Relaxed structures: CsCdAs3O6

The amount of F in CsCdAs3O6 was varied, by putting it in place of one O atom (next to 1 As) in cells of 22 and 11 atoms. In each cell the atoms and the lattice relaxed.

CsCdAs3O6 (R3), relaxed in r2SCAN+D4 (VASP):
{"group": "R3", "cell": {"a": 9.696, "c": 7.964}, "sites": [["As", "9b", 0.045, 0.4573, 0.5077], ["Cd", "3a", 0, 0, 0.0069], ["Cs", "3a", 0, 0, 0.4627], ["O", "9b", 0.0409, 0.3456, 0.324], ["O", "9b", 0.1835, 0.7361, 0.8216]]}

CsCdAs3O6 (R3), relaxed in optB88-vdW (CP2K):
{"group": "R3", "cell": {"a": 9.759, "c": 8.117}, "sites": [["As", "9b", 0.0463, 0.4584, 0.5063], ["Cd", "3a", 0, 0, 0.0153], ["Cs", "3a", 0, 0, 0.4626], ["O", "9b", 0.0441, 0.3491, 0.3209], ["O", "9b", 0.1808, 0.7344, 0.8233]]}

F substituting for O (next to 1 As) in CsCdAs3O6 (R3), 8.33% F, relaxed in PBEsol (GPAW):
22
Lattice="5.1161 -2.4846 5.3878 -5.0348 -3.2235 4.929 -0.671 -6.1217 -5.3761" pbc="T T T"
Cd -0.681 -5.922 -5.108
Cs -0.524 -6.431 -1.629
O -1.576 -3.394 -0.432
O 2.242 -5.67 -0.133
O -4.234 -8.175 1.106
As -2.526 -8.243 1.092
O 0.199 -1.81 1.06
As -0.614 -3.326 1.19
O 2.791 -7.786 1.599
As 2.068 -6.234 1.601
Cd -0.752 -6.323 2.128
O -2.155 -9.669 2.243
O -2.084 -2.842 2.218
O 3.474 -5.077 2.322
O -1.898 -5.266 3.64
O -0.412 -7.937 3.657
As -2.602 -3.707 3.734
As -1.3 -9.387 3.827
As 3.545 -4.399 3.941
F 1.774 -4.056 4.134
O -1.38 -2.934 4.91
Cs 0.025 -5.861 5.825

F substituting for O (next to 1 As) in CsCdAs3O6 (R3), 16.7% F, relaxed in PBEsol (GPAW) (doubtful):
11
Lattice="5.5842 3.2326 2.6192 -5.082 2.4503 2.5617 -0.4524 -5.7591 2.6785" pbc="T T T"
F 1.465 0.818 1.239
O 0.094 -2.011 1.354
O -1.51 0.753 1.356
Cs 0.031 -0.199 3.685
As -2.82 -3.53 4.015
As 4.638 -0.141 4.031
As -1.74 3.863 4.056
O 3.213 0.474 5.037
O -1.35 2.351 4.974
O -1.697 -2.412 5.109
Cd 0.398 5.379 5.137
